BiGa2AlN4 (Aem2)

This crystal was built from InGa2AlN4 (I-4; itself made from GaN by substitution) by replacing In by Bi, then rearranging the Al and Ga atoms into a pattern of space group Aem2.

Method
HSE06: hybrid DFT (VASP), gave the structure
r2SCAN: meta-GGA DFT (VASP), relaxed for itself
MACE-MPA-0: machine-learned potential, relaxed for itself

Computing times, on virtual CPUs of a shared Intel Xeon server
Method | k-points | One run
HSE06 (VASP) | 3×3×3 | 17 min on 16 CPUs
r2SCAN (VASP) | 5×5×4 | 4.5 min on 4 CPUs
revTPSS (VASP) | 5×5×4 | 11 min on 1 CPU
r2SCAN-L (VASP) | 5×5×4 | 4.5 min on 2 CPUs
revPBE0 (VASP) | 3×3×2 | 5.6 min on 16 CPUs
MACE-MPA-0 | n/a | 1 s on 1 CPU
One run is the wall time to compute the 16-atom cell from scratch, at fixed geometry with those k-points, plus any analysis of its bands, orbitals and charges, which differs between methods. Semilocal runs correct the energies, forces and stresses of HSE06 (VASP) for a coarse k-mesh, and a single run's time leaves them out.

Spin-orbit coupling is left out of the properties listed below, though the crystal holds Bi. The HSE06 k-mesh is coarse, which can put its gap about 0.05 eV off.

Properties
Property | HSE06 | r2SCAN | MACE-MPA-0
Band gap (eV) | 0.97 | 0.63 | n/a
Formation energy (eV/atom) | −0.228 | −0.352 | −0.336
Volume per atom (Å³) | 13.03 | 13.11 | 13.34
Bulk modulus (GPa) | n/a | n/a | 145
Harmonic-mean electron mass (m_e) | n/a | 0.516 | n/a
Harmonic-mean hole mass (m_e) | n/a | 1.32 | n/a

In HSE06 the gap is indirect. revPBE0 typically makes a semiconductor's gap 0.6 eV too wide. The hybrid revPBE0 in the program VASP disagrees on the band gap, giving 1.75 eV. RevTPSS in the program VASP disagrees on the band gap, giving 0.24 eV.

Stability
At 0 K, MACE-MPA-0 finds no imaginary vibration at the zone centre. In HSE06 another ordering, of space group Fmm2, lies 9 meV/atom lower.

Structure
Orthorhombic, Aem2 (No. 39), with a = 6.719 Å, b = 6.708 Å, c = 9.248 Å
N 8d (0.243, 0.033, 0.392), 4c (0.032, 1/4, 0.104), 4c (0.465, 1/4, 0.111)
Al 4a (0, 0, 0.000)
Ga 4b (1/2, 0, 0.500), 4c (0.246, 1/4, 0.250)
Bi 4c (0.249, 1/4, 3/4)

Al has 4 N at 1.93 to 1.95 Å; Ga has 4 N at 1.96 to 2.00 Å; Bi has 4 N at 2.31 to 2.32 Å.